Relaxed structures: BaCaAu2

Films of BaCaAu2 with (110) faces were cut to different thicknesses. Each has the bulk's composition, and bare surfaces. The in-plane lattice was held at the bulk's, and all atoms relaxed.

BaCaAu2 (Fm-3m), relaxed in LDA (SIESTA):
{"group": "Fm-3m", "cell": {"a": 7.439}, "sites": [["Au", "8c", 0.25, 0.25, 0.25], ["Ba", "4a", 0, 0, 0], ["Ca", "4b", 0, 0, 0.5]]}

The (110) surface of BaCaAu2 (Fm-3m), 5.3 Å film, relaxed in r2SCAN (VASP):
8
Lattice="5.4134 0 0 0 7.6558 0 0 0 15.6646" pbc="T T F"
Ba 2.707 3.828 6.048
Ca 2.707 0 6.848
Au 0 1.597 6.848
Au 0 6.059 6.848
Au 2.707 2.231 8.816
Ca 0 3.828 8.816
Au 2.707 5.424 8.816
Ba 0 0 9.616

The (110) surface of BaCaAu2 (Fm-3m), 5.3 Å film, relaxed in PBEsol (VASP):
8
Lattice="5.3291 0 0 0 7.5365 0 0 0 15.6646" pbc="T T F"
Ba 2.665 3.768 6.068
Ca 2.665 0 6.812
Au 0 1.574 6.893
Au 0 5.962 6.893
Au 2.665 2.194 8.772
Au 2.665 5.342 8.772
Ca 0 3.768 8.852
Ba 0 0 9.596

The (110) surface of BaCaAu2 (Fm-3m), 5.3 Å film, relaxed in LDA (SIESTA):
8
Lattice="5.2594 0 0 0 7.438 0 0 0 15.6646" pbc="T T F"
Ba 2.63 3.719 6.072
Ca 2.63 0 6.818
Au 0 1.578 6.883
Au 0 5.86 6.883
Au 2.63 2.141 8.782
Ca 0 3.719 8.847
Au 2.63 5.297 8.782
Ba 0 0 9.593

The (110) surface of BaCaAu2 (Fm-3m), 8.0 Å film, relaxed in r2SCAN (VASP):
12
Lattice="5.4134 0 0 0 7.6558 0 0 0 18.3291" pbc="T T F"
Ba 2.707 3.828 6.241
Au 0 1.828 6.644
Au 0 5.828 6.644
Ca 2.707 0 6.788
Ba 0 0 9.165
Au 2.707 2.198 9.165
Ca 0 3.828 9.165
Au 2.707 5.458 9.165
Ca 2.707 0 11.541
Au 0 1.828 11.685
Au 0 5.828 11.685
Ba 2.707 3.828 12.088

The (110) surface of BaCaAu2 (Fm-3m), 8.0 Å film, relaxed in PBEsol (VASP):
12
Lattice="5.3291 0 0 0 7.5365 0 0 0 18.3291" pbc="T T F"
Ba 2.665 3.768 6.275
Au 0 1.809 6.693
Au 0 5.727 6.693
Ca 2.665 0 6.802
Ba 0 0 9.165
Au 2.665 2.172 9.165
Ca 0 3.768 9.165
Au 2.665 5.365 9.165
Ca 2.665 0 11.527
Au 0 1.809 11.636
Au 0 5.727 11.636
Ba 2.665 3.768 12.054

The (110) surface of BaCaAu2 (Fm-3m), 8.0 Å film, relaxed in LDA (SIESTA):
12
Lattice="5.2594 0 0 0 7.438 0 0 0 18.3291" pbc="T T F"
Ba 2.63 3.719 6.283
Au 0 1.814 6.738
Au 0 5.624 6.738
Ca 2.63 0 6.827
Ba 0 0 9.165
Au 2.63 2.117 9.165
Ca 0 3.719 9.165
Au 2.63 5.321 9.165
Ca 2.63 0 11.502
Au 0 1.814 11.591
Au 0 5.624 11.591
Ba 2.63 3.719 12.046

The (110) surface of BaCaAu2 (Fm-3m), 10.7 Å film, relaxed in r2SCAN (VASP):
16
Lattice="5.4134 0 0 0 7.6558 0 0 0 20.9937" pbc="T T F"
Ba 2.707 3.828 5.71
Au 0 1.57 6.505
Au 0 6.085 6.505
Ca 2.707 0 6.613
Ca 0 3.828 8.496
Au 2.707 2.278 8.571
Au 2.707 5.378 8.571
Ba 0 0 9.426
Ba 2.707 3.828 11.568
Au 0 1.55 12.423
Au 0 6.106 12.423
Ca 2.707 0 12.498
Ca 0 3.828 14.381
Au 2.707 2.258 14.489
Au 2.707 5.398 14.489
Ba 0 0 15.284

The (110) surface of BaCaAu2 (Fm-3m), 10.7 Å film, relaxed in PBEsol (VASP):
16
Lattice="5.3291 0 0 0 7.5365 0 0 0 20.9937" pbc="T T F"
Ba 2.665 3.768 5.809
Ca 2.665 0 6.632
Au 0 1.558 6.618
Au 0 5.979 6.618
Au 2.665 2.226 8.595
Ca 0 3.768 8.615
Au 2.665 5.31 8.595
Ba 0 0 9.439
Ba 2.665 3.768 11.555
Ca 2.665 0 12.379
Au 0 1.542 12.398
Au 0 5.994 12.398
Au 2.665 2.211 14.375
Ca 0 3.768 14.362
Au 2.665 5.326 14.375
Ba 0 0 15.185

The (110) surface of BaCaAu2 (Fm-3m), 10.7 Å film, relaxed in LDA (SIESTA):
16
Lattice="5.2594 0 0 0 7.438 0 0 0 20.9937" pbc="T T F"
Ba 2.63 3.719 5.909
Ca 2.63 0 6.639
Au 0 1.589 6.687
Au 0 5.849 6.687
Au 2.63 2.125 8.655
Ca 0 3.719 8.742
Au 2.63 5.313 8.655
Ba 0 0 9.448
Ba 2.63 3.719 11.546
Ca 2.63 0 12.252
Au 0 1.594 12.338
Au 0 5.844 12.338
Au 2.63 2.13 14.307
Au 2.63 5.308 14.307
Ca 0 3.719 14.354
Ba 0 0 15.085
